Crystal record: Ca3Ga2Ge4 (C2/m)

The starting structure is a calculated one from the Alexandria database (agm003337626).

Structure relaxed by r2SCAN in our DFT code. Relaxed separately: PBEsol (our DFT code) and the machine-learned potential PET-MAD-S 1.6.

Computing times, on virtual CPUs of a shared AMD EPYC server
Method | k-points | One run
r2SCAN (our DFT code) | 9×9×4 | 2 min on 1 CPU
r2SCAN (GPAW) | 9×9×4 | not given
PBEsol (our DFT code) | 9×9×4 | 68 s on 1 CPU
r2SCAN+SOC (our DFT code) | 9×9×4 | 70 s on 4 CPUs
HSE06 (our DFT code) | 9×9×4 | 61 s on 12 CPUs
HISS (our DFT code) | 9×9×4 | 53 s on 12 CPUs
PET-MAD-S 1.6 | n/a | under 1 s on 1 CPU
One run is the wall time to compute the 9-atom cell from scratch, at fixed geometry with those k-points, plus any analysis of its bands, orbitals and charges, which differs between methods.

The density of states is a broadened average over interpolated bands, and can be 20% or more from the value at the Fermi level itself.

data_Ca3Ga2Ge4
_symmetry_space_group_name_H-M 'C2/m'
_symmetry_Int_Tables_number 12
_cell_length_a 12.02
_cell_length_b 4.061
_cell_length_c 8.726
_cell_angle_alpha 90
_cell_angle_beta 110.37
_cell_angle_gamma 90
loop_
_atom_site_label
_atom_site_fract_x
_atom_site_fract_y
_atom_site_fract_z
Ca1 0 0 0
Ca2 0.388 0 0.3128
Ga1 0.2975 0 0.6578
Ge1 0.0967 0 0.3878
Ge2 0.7053 0 0.0478

Property | r2SCAN | PBEsol | PET-MAD-S 1.6
Formation energy (eV/atom) | −0.550 | −0.526 | −0.560
Volume per atom (Å³) | 22.18 | 21.62 | 22.18
Bulk modulus (GPa) | n/a | 54 | 52
Density of states at E_F (states/eV per atom) | 0.10 | 0.18 | n/a
Shear modulus (GPa) | n/a | 30 | 30
Debye temperature from elasticity (K) | n/a | 300 | 301
Highest phonon at Γ (cm⁻¹) | n/a | 233 | 245

It has no band gap in r2SCAN. It has none in HSE06 or HISS either.

At 0 K, PBEsol finds no imaginary vibration at the zone centre.